Relaxed structures: Co3CuAl3

The amount of Hg in Co3CuAl3 was varied, by putting it in place of one Al atom (next to 6 Al and 6 Co) in cells of 28 and 14 atoms. In each cell the atoms and the lattice relaxed.

Hg substituting for Al (next to 6 Al and 6 Co) in Co3CuAl3 (R3m), 8.33% Hg, spin-polarized, relaxed in PBEsol:
{"group": "R3m", "cell": {"a": 5.341, "c": 42.557}, "sites": [["Al", "3a", 0, 0, 0.0051], ["Al", "3a", 0, 0, 0.2828], ["Al", "9b", 0.0003, 0.5001, 0.4285], ["Al", "9b", 0.0006, 0.5003, 0.2826], ["Al", "9b", 0.1676, 0.3351, 0.3386], ["Co", "3a", 0, 0, 0.1428], ["Co", "3a", 0, 0, 0.7169], ["Co", "3a", 0, 0, 0.8553], ["Co", "9b", 0.0021, 0.5011, 0.7151], ["Co", "9b", 0.009, 0.5045, 0.8541], ["Co", "9b", 0.1739, 0.3479, 0.4788], ["Cu", "3a", 0, 0, 0.5677], ["Cu", "9b", 0.1671, 0.3343, 0.9018], ["Hg", "3a", 0, 0, 0.4306]]}

Hg substituting for Al (next to 6 Al and 6 Co) in Co3CuAl3 (R3m), 16.7% Hg, spin-polarized, relaxed in PBEsol:
14
Lattice="2.6946 0 0 -1.3473 -2.3336 0 -1.3473 0.7779 -28.5562" pbc="T T T"
Al -1.347 -0.778 -26.531
Cu 0 0 -24.51
Co 0 -1.556 -22.505
Co -1.347 -0.778 -20.713
Hg 0 0 -18.376
Co 0 -1.556 -16.109
Al -1.347 -0.778 -14.297
Al 0 0 -11.935
Cu 0 -1.556 -9.924
Co 1.347 -0.778 -7.926
Co 0 0 -6.107
Al 0 -1.556 -4.111
Co 1.347 -0.778 -2.216
Al 0 0 -0.354
